Triclinic BaMn2Ge2O8 from first principles

The starting structure is that of BaAl2Si2O8 (P-3), with Al replaced by Mn, and Si replaced by Ge.

VASP relaxed the atoms and the lattice in PBE+U, with PBE PAW potentials (O, Mn_pv, Ge_d, Ba_sv_GW), a 520 eV cutoff, Gaussian smearing of 0.05 eV, U = 3.9 eV on Mn d and 5×5×3 k-points along the computed cell's own vectors. r2SCAN was run once at that geometry, with no U, from the same starting spins. The spins are collinear and spin–orbit coupling is left out, so no moment has an orbital part. An atom's moment is the part within a sphere round it, so the atoms' moments needn't add up to the cell's. In a test, such moments on V to Ni lay typically 0.2 to 0.4 μB from measured ordered moments. In a test, a search of spin orders like the one below ended with antiparallel spins for three in four known antiferromagnets, and with parallel ones for seven in eight ferromagnets.

Computing times, on virtual CPUs of a shared Intel Xeon server
Method | k-points | Work | Runs | Total CPU time
PBE+U (VASP) | 5×5×3 | 1 cell of 13 atoms, relaxed | 47 | 15 h
r2SCAN (VASP) | 5×5×3 | 1 cell of 13 atoms, fixed geometry | 1 | 55 min
A total includes any relaxation, mostly from another method's geometry, and further runs for band edges, spin states, other properties or references, whose cells and meshes can differ.

The PBE+U formation energy is against the pure elements, each relaxed by the same method but with no U on Mn. It includes the fitted corrections of Wang et al. (2021) that the Materials Project uses: −0.687 eV for each O and −1.668 eV for each Mn. In a test on known compounds, such values lay typically 0.05 eV per atom from measured enthalpies, and over 0.18 in one case of ten. It doesn't show whether the crystal is stable against other compounds.

The crystal is triclinic (P-1). Its 13-atom cell in fractional coordinates:
a, b, c = 5.289, 5.376, 8.488 Å; α, β, γ = 82.53°, 97.39°, 119.65°
O 0.564 0.3177 0.4534
O 0.4349 0.6784 0.5434
O 0.5991 0.0959 0.7842
O 0.3948 0.4837 0.8333
O 0.993 0.7298 0.7332
O 0.3999 0.9002 0.2126
O 0.6041 0.5124 0.1635
O 0.006 0.2663 0.2636
Mn 0.5717 0.4169 0.6689
Mn 0.4273 0.5791 0.3279
Ge 0.6706 0.2409 0.2779
Ge 0.3283 0.7552 0.7188
Ba 0.9995 0.998 0.9984

Spin moments in μB, in the same order of atoms:
PBE+U: −0.03 −0.03 0.00 −0.03 0.06 0.00 −0.03 0.06 3.84 3.84 0.03 0.03 0.00
r2SCAN: 0.00 0.00 0.02 −0.01 0.08 0.02 −0.01 0.08 3.70 3.70 0.03 0.03 0.00

Property | Method and value
Net spin moment of the 13-atom cell | PBE+U gives 8.00 μB, r2SCAN gives 8.00 μB
Formation energy | PBE+U gives −2.256 eV/atom
Volume | PBE+U gives 15.95 Å³ per atom

In PBE+U the state given has parallel spins, and a gap at the computed k-points. Its spins started with sizes of 5 μB on Mn. The crystal was first relaxed from a start with parallel spins, and two other patterns of signs were then tried at that geometry. The first state was taken further. The nearest other had antiparallel spins that cancel, and lay 2 meV per atom of Mn above it. So small a difference leaves the true order open. While the symmetry was kept, the lowest of these states had partly filled d levels and no gap. So it was relaxed again with no symmetry, which lets the d orbitals fill otherwise. That lowered it by 107 meV per atom, and gave the structure and values here. The orders weren't compared again. Any distortions of under 0.02 Å were then averaged out. The crystal started in the space group P-3 and ended in P-1. That change may belong to this one state at 0 K, and need not be seen in a sample.